Relaxed structures: TeO2

A uniaxial stress strained TeO2 along [010]. Positive strain is tensile. The atoms and the rest of the lattice relaxed, so that the only stress is the imposed one.

TeO2 (Fdd2), relaxed in HSE06 (VASP):
{"group": "Fdd2", "cell": {"a": 8.244, "b": 10.337, "c": 4.559}, "sites": [["O", "16b", 0.1034, 0.3133, 0.5285], ["Te", "8a", 0, 0, 0.0001]]}

TeO2 (Fdd2), relaxed in r2SCAN (VASP):
{"group": "Fdd2", "cell": {"a": 8.163, "b": 10.385, "c": 4.485}, "sites": [["O", "16b", 0.101, 0.3119, 0.5316], ["Te", "8a", 0, 0, 0.9941]]}

TeO2 (Fdd2), -1% uniaxial strain along [010], relaxed in HSE06 (VASP):
{"group": "Fdd2", "cell": {"a": 8.329, "b": 10.233, "c": 4.549}, "sites": [["O", "16b", 0.1046, 0.3131, 0.5289], ["Te", "8a", 0, 0, 0.9994]]}

TeO2 (Fdd2), -1% uniaxial strain along [010], relaxed in PBEsol (Quantum ESPRESSO) (doubtful: it relaxed to a cell whose proportions differ from the given one's by over 8%):
{"group": "Fdd2", "cell": {"a": 7.683, "b": 10.522, "c": 4.584}, "sites": [["O", "16b", 0.0884, 0.1919, 0.9671], ["Te", "8a", 0, 0, 0.0086]]}

TeO2 (Fdd2), -1% uniaxial strain along [010], relaxed in r2SCAN (VASP):
{"group": "Fdd2", "cell": {"a": 8.233, "b": 10.28, "c": 4.48}, "sites": [["O", "16b", 0.1019, 0.3114, 0.5318], ["Te", "8a", 0, 0, 0.9936]]}

TeO2 (Fdd2), -1% uniaxial strain along [010], relaxed in SOGGA (VASP) (doubtful: it relaxed to a cell whose proportions differ from the given one's by over 8%):
{"group": "Fdd2", "cell": {"a": 7.665, "b": 10.43, "c": 4.545}, "sites": [["O", "16b", 0.0896, 0.1919, 0.9663], ["Te", "8a", 0, 0, 0.0103]]}

TeO2 (Fdd2), +1% uniaxial strain along [010], relaxed in HSE06 (VASP):
{"group": "Fdd2", "cell": {"a": 8.167, "b": 10.44, "c": 4.569}, "sites": [["O", "16b", 0.1023, 0.3137, 0.5282], ["Te", "8a", 0, 0, 0.0008]]}

TeO2 (Fdd2), +1% uniaxial strain along [010], relaxed in PBEsol (Quantum ESPRESSO) (doubtful: it relaxed to a cell whose proportions differ from the given one's by over 8%):
{"group": "Fdd2", "cell": {"a": 7.548, "b": 10.735, "c": 4.586}, "sites": [["O", "16b", 0.0866, 0.1904, 0.9673], ["Te", "8a", 0, 0, 0.0082]]}

TeO2 (Fdd2), +1% uniaxial strain along [010], relaxed in r2SCAN (VASP):
{"group": "Fdd2", "cell": {"a": 8.096, "b": 10.488, "c": 4.488}, "sites": [["O", "16b", 0.1003, 0.3124, 0.5313], ["Te", "8a", 0, 0, 0.9945]]}

TeO2 (Fdd2), +1% uniaxial strain along [010], relaxed in SOGGA (VASP) (doubtful: it relaxed to a cell whose proportions differ from the given one's by over 8%):
{"group": "Fdd2", "cell": {"a": 7.535, "b": 10.641, "c": 4.546}, "sites": [["O", "16b", 0.0878, 0.1904, 0.9665], ["Te", "8a", 0, 0, 0.0098]]}

TeO2 (Fdd2), +2% uniaxial strain along [010], relaxed in HSE06 (VASP):
{"group": "Fdd2", "cell": {"a": 8.095, "b": 10.543, "c": 4.58}, "sites": [["O", "16b", 0.1014, 0.314, 0.5278], ["Te", "8a", 0, 0, 0.0016]]}

TeO2 (Fdd2), +2% uniaxial strain along [010], relaxed in PBEsol (Quantum ESPRESSO) (doubtful: it relaxed to a cell whose proportions differ from the given one's by over 8%):
{"group": "Fdd2", "cell": {"a": 7.486, "b": 10.841, "c": 4.585}, "sites": [["O", "16b", 0.0858, 0.1897, 0.9674], ["Te", "8a", 0, 0, 0.0081]]}

TeO2 (Fdd2), +2% uniaxial strain along [010], relaxed in r2SCAN (VASP):
{"group": "Fdd2", "cell": {"a": 8.032, "b": 10.592, "c": 4.492}, "sites": [["O", "16b", 0.0995, 0.3129, 0.5311], ["Te", "8a", 0, 0, 0.995]]}

TeO2 (Fdd2), +2% uniaxial strain along [010], relaxed in SOGGA (VASP) (doubtful: it relaxed to a cell whose proportions differ from the given one's by over 8%):
{"group": "Fdd2", "cell": {"a": 7.474, "b": 10.747, "c": 4.545}, "sites": [["O", "16b", 0.087, 0.1897, 0.9666], ["Te", "8a", 0, 0, 0.0096]]}

TeO2 (Fdd2), +2% uniaxial strain along [010], other dimensions held, relaxed in HSE06 (VASP) (doubtful: two programs disagree under PBEsol):
{"group": "Fdd2", "cell": {"a": 8.251, "b": 10.543, "c": 4.557}, "sites": [["O", "16b", 0.1047, 0.3155, 0.5277], ["Te", "8a", 0, 0, 0.0017]]}

TeO2 (Fdd2), +2% uniaxial strain along [010], other dimensions held, relaxed in PBEsol (Quantum ESPRESSO) (doubtful: two programs disagree under PBEsol):
{"group": "Fdd2", "cell": {"a": 7.61, "b": 10.841, "c": 4.586}, "sites": [["O", "16b", 0.0879, 0.1892, 0.9682], ["Te", "8a", 0, 0, 0.0064]]}

TeO2 (Fdd2), +2% uniaxial strain along [010], other dimensions held, relaxed in r2SCAN (VASP) (doubtful: two programs disagree under PBEsol):
{"group": "Fdd2", "cell": {"a": 8.17, "b": 10.592, "c": 4.483}, "sites": [["O", "16b", 0.1021, 0.3139, 0.5307], ["Te", "8a", 0, 0, 0.9957]]}

TeO2 (Fdd2), +2% uniaxial strain along [010], other dimensions held, relaxed in SOGGA (VASP) (doubtful: it relaxed to a cell whose proportions differ from the given one's by over 8%):
{"group": "Fdd2", "cell": {"a": 7.6, "b": 10.747, "c": 4.546}, "sites": [["O", "16b", 0.0893, 0.1892, 0.9674], ["Te", "8a", 0, 0, 0.008]]}
